Relaxed structures: Ga3AlP2As2

One point defect at a time was put into Ga3AlP2As2: P-on-Ga antisite (next to 4 As); Ga-on-As antisite (site 2 of 2). The perfect cell has 32 atoms. Its lattice was held, and the atoms relaxed.

Ga3AlP2As2 (P3m1), relaxed in PBEsol (VASP):
{"group": "P3m1", "cell": {"a": 3.918, "c": 12.896}, "sites": [["Al", "1b", "1/3", "2/3", 0.0006], ["As", "1b", "1/3", "2/3", 0.3099], ["As", "1c", "2/3", "1/3", 0.5664], ["Ga", "1b", "1/3", "2/3", 0.4999], ["Ga", "1c", "2/3", "1/3", 0.2428], ["Ga", "1c", "2/3", "1/3", 0.7569], ["P", "1b", "1/3", "2/3", 0.816], ["P", "1c", "2/3", "1/3", 0.0594]]}

A neutral P-on-Ga antisite (next to 4 As) in Ga3AlP2As2 (P3m1), 32-atom cell, relaxed in PBEsol (VASP):
{"group": "P3m1", "cell": {"a": 7.837, "c": 12.896}, "sites": [["Al", "1a", 0, 0, 0.0005], ["Al", "3d", 0, 0.5, 0.9994], ["As", "1a", 0, 0, 0.689], ["As", "1c", "2/3", "1/3", 0.4332], ["As", "3d", 0.0005, 0.5003, 0.6916], ["As", "3d", 0.17, 0.34, 0.4322], ["Ga", "1c", "2/3", "1/3", 0.2422], ["Ga", "1c", "2/3", "1/3", 0.7578], ["Ga", "3d", 0.1661, 0.3321, 0.7581], ["Ga", "3d", 0.1678, 0.3355, 0.2412], ["Ga", "3d", 0.5015, 0.0029, 0.5025], ["P", "1a", 0, 0, 0.1856], ["P", "1a", 0, 0, 0.4927], ["P", "1c", "2/3", "1/3", 0.9406], ["P", "3d", 0.1665, 0.333, 0.9416], ["P", "3d", 0.5004, 0.0008, 0.1835]]}

A neutral Ga-on-As antisite (site 2 of 2) in Ga3AlP2As2 (P3m1), 32-atom cell, relaxed in PBEsol (VASP):
{"group": "P3m1", "cell": {"a": 7.837, "c": 12.896}, "sites": [["Al", "1a", 0, 0, 0.0004], ["Al", "3d", 0.5012, 0.0024, 0.0004], ["As", "1c", "2/3", "1/3", 0.4355], ["As", "3d", 0.0025, 0.5013, 0.6898], ["As", "3d", 0.1666, 0.3332, 0.4305], ["Ga", "1a", 0, 0, 0.498], ["Ga", "1a", 0, 0, 0.6814], ["Ga", "1c", "2/3", "1/3", 0.2451], ["Ga", "1c", "2/3", "1/3", 0.7549], ["Ga", "3d", 0.0027, 0.5014, 0.499], ["Ga", "3d", 0.1645, 0.3291, 0.7624], ["Ga", "3d", 0.1676, 0.3353, 0.2412], ["P", "1a", 0, 0, 0.1846], ["P", "1c", "2/3", "1/3", 0.9385], ["P", "3d", 0.1677, 0.3355, 0.9439], ["P", "3d", 0.5012, 0.0023, 0.1839]]}
